Relaxed structures: MoCrTe4

Shear strain was applied to MoCrTe4 between [11-20] and [1-100]. The strain is the decrease of the right angle between them, in hundredths of a radian. Only the atoms relaxed in the strained cells.

MoCrTe4 (P-6m2), spin-polarized, relaxed in rev-vdW-DF2 (VASP):
{"group": "P-6m2", "cell": {"a": 3.586, "c": 13.685}, "sites": [["Cr", "1b", 0, 0, 0.5], ["Mo", "1e", "2/3", "1/3", 0], ["Te", "2g", 0, 0, 0.1312], ["Te", "2i", "2/3", "1/3", 0.3757]]}

MoCrTe4 (P-6m2), +0.75% shear strain between [11-20] and [1-100], spin-polarized, relaxed in rev-vdW-DF2 (VASP):
{"group": "Pm", "cell": {"a": 3.575, "b": 13.685, "c": 3.586, "beta": 119.68}, "sites": [["Cr", "1b", 0.3331, 0.5, 0.6665], ["Mo", "1a", 0.0002, 0, 0.9999], ["Te", "2c", 0.3336, 0.1312, 0.6656], ["Te", "2c", 0.9997, 0.3757, 0.0012]]}

MoCrTe4 (P-6m2), +1.5% shear strain between [11-20] and [1-100], spin-polarized, relaxed in rev-vdW-DF2 (VASP):
{"group": "Pm", "cell": {"a": 3.563, "b": 13.685, "c": 3.586, "beta": 119.35}, "sites": [["Cr", "1b", 0.3337, 0.5, 0.6673], ["Mo", "1a", 0.9996, 0, 0.9989], ["Te", "2c", 0.0003, 0.3757, 0.0033], ["Te", "2c", 0.333, 0.1312, 0.6635]]}

MoCrTe4 (P-6m2), +2.25% shear strain between [11-20] and [1-100], spin-polarized, relaxed in rev-vdW-DF2 (VASP):
{"group": "Pm", "cell": {"a": 3.551, "b": 13.685, "c": 3.587, "beta": 119.03}, "sites": [["Cr", "1b", 0.3337, 0.5, 0.6668], ["Mo", "1a", 0.9997, 0, 0.9992], ["Te", "2c", 0.0002, 0.3757, 0.0041], ["Te", "2c", 0.3331, 0.1312, 0.6628]]}
